Tetragonal ScRh2Pt from first principles

The starting structure is a calculated one from the Alexandria database (agm002354600).

How was it computed?
r2SCAN: meta-GGA DFT (our DFT code), gave the structure
PBEsol: plane-wave DFT (our DFT code), relaxed for itself
LDA+SOC: plane-wave DFT (VASP), at the r2SCAN geometry
SevenNet-0: machine-learned potential, relaxed for itself

Computing times, on virtual CPUs of a shared AMD EPYC server
Method | k-points | One run
r2SCAN (our DFT code) | 10×10×10 | 34 s on 1 CPU
r2SCAN (VASP) | 10×10×10 | not given
PBEsol (our DFT code) | 10×10×10 | 29 s on 1 CPU
LDA+SOC (VASP) | 10×10×10 | not given
OFR2 (VASP) | 10×10×10 | not given
LAK (VASP) | 10×10×10 | not given
HSE06 (our DFT code) | 10×10×10 | 41 s on 6 CPUs
SevenNet-0 | n/a | under 1 s on 1 CPU
PBEsol+DMFT (w2dynamics) | 10×10×10 | not given
One run is the wall time to compute the 4-atom cell from scratch, at fixed geometry with those k-points, plus any analysis of its bands, orbitals and charges, which differs between methods. DMFT's k-points and times are for primitive cells, which can have fewer atoms, and one run covers its bands and all the iterations of its loop.

The density of states is a broadened average over interpolated bands, and can be 20% or more from the value at the Fermi level itself.

What does the calculation predict?
Property | Method and value
Formation energy (eV/atom) | r2SCAN gives −0.839, PBEsol gives −0.773, SevenNet-0 gives −0.762
Bulk modulus (GPa) | PBEsol gives 219, SevenNet-0 gives 167
Density of states within 0.4 eV of E_F (states/eV per atom) | r2SCAN gives 0.80, PBEsol gives 0.86, LDA+SOC gives 0.90
Shear modulus (GPa) | PBEsol gives 115, SevenNet-0 gives 44

What is known of its stability?
At 0 K, PBEsol finds no imaginary vibration at the zone centre.

Where are the atoms?
The crystal is tetragonal (P4/mmm). Its primitive cell in extended XYZ format, in Å:
4
Lattice="3.9424 0 0 0 3.9424 0 0 0 3.8816" pbc="T T T"
Sc 0 0 0
Rh 0 1.971 1.941
Rh 1.971 0 1.941
Pt 1.971 1.971 0